TiRhGa (P63/mmc)

This crystal was modelled from TiRhGe (P63/mmc) by replacing Ge by Ga.

The geometry is from r2SCAN (our DFT code, 500 eV cutoff) under symmetry constraints. Values from the hybrid HSE06 (our DFT code) follow a separate relaxation.

Computing times, on virtual CPUs of a shared AMD EPYC server
Method | k-points | One run
r2SCAN (our DFT code) | 9×9×7 | 28 s on 1 CPU
r2SCAN+D3(BJ) (our DFT code) | 9×9×7 | 16 s on 1 CPU
OFR2 (VASP) | 9×9×7 | not given
HSE06 (our DFT code) | 7×7×6 | 27 s on 4 CPUs
One run is the wall time to compute the 6-atom cell from scratch, at fixed geometry with those k-points, plus any analysis of its bands, orbitals and charges, which differs between methods.

The plasma energy is the unscreened one, from the bands' slopes on the Fermi surface, which was sampled on a fine grid of its own, and not on the k-mesh. It is not the plasmon's energy, which is shifted by transitions between bands. Among metals that have been measured, Drude fits to optical data mostly come within 10% of such values for simple and noble metals. They are up to about 40% lower for transition metals and their compounds, and lower still for strongly correlated ones. The mean over directions is a root mean square. The resistivity is only the part that phonons cause in a perfect, ordered crystal, by the Boltzmann equation with harmonic phonons and no thermal expansion. In tests, half of 74 compounds measured 1.1 to 2 times r2SCAN's value, or 1.2 to 2.1 times PBEsol's, in part from their defects. A quarter measured more, carbides often several times as much, and a few about a third less than was computed. The mean over directions is the inverse of the mean conductivity, and is near a polycrystal's value. HSE06 tends to make a metal's bands too wide and its moments too large, so a GGA is often nearer to measurement.

The crystal is hexagonal (P63/mmc). Its primitive cell in extended XYZ format, in Å:
6
Lattice="4.3771 0 0 -2.1886 3.7907 0 0 0 5.2421" pbc="T T T"
Ti 0 0 0
Ti 0 0 2.621
Ga 0 2.527 3.932
Ga 2.189 1.264 1.311
Rh 0 2.527 1.311
Rh 2.189 1.264 3.932

At 0 K, r2SCAN finds no imaginary vibration in a supercell of 192 atoms, though the machine-learned potential PET-OMAD-S finds it unstable, with imaginary vibration at the zone centre (down to 66i cm⁻¹).

Method | Formation energy (eV/atom) | Volume per atom (Å³) | Resistivity from phonons at 300 K (mean over directions), in μΩ cm | Drude plasma energy (mean over directions), in eV
r2SCAN | −0.790 | 14.50 | 25.6 | 4.86
HSE06 | −0.877 | 14.43 | n/a | n/a

It has no band gap in r2SCAN, and the states at the Fermi level are mainly Ti d and Rh d. It has none in HSE06 either.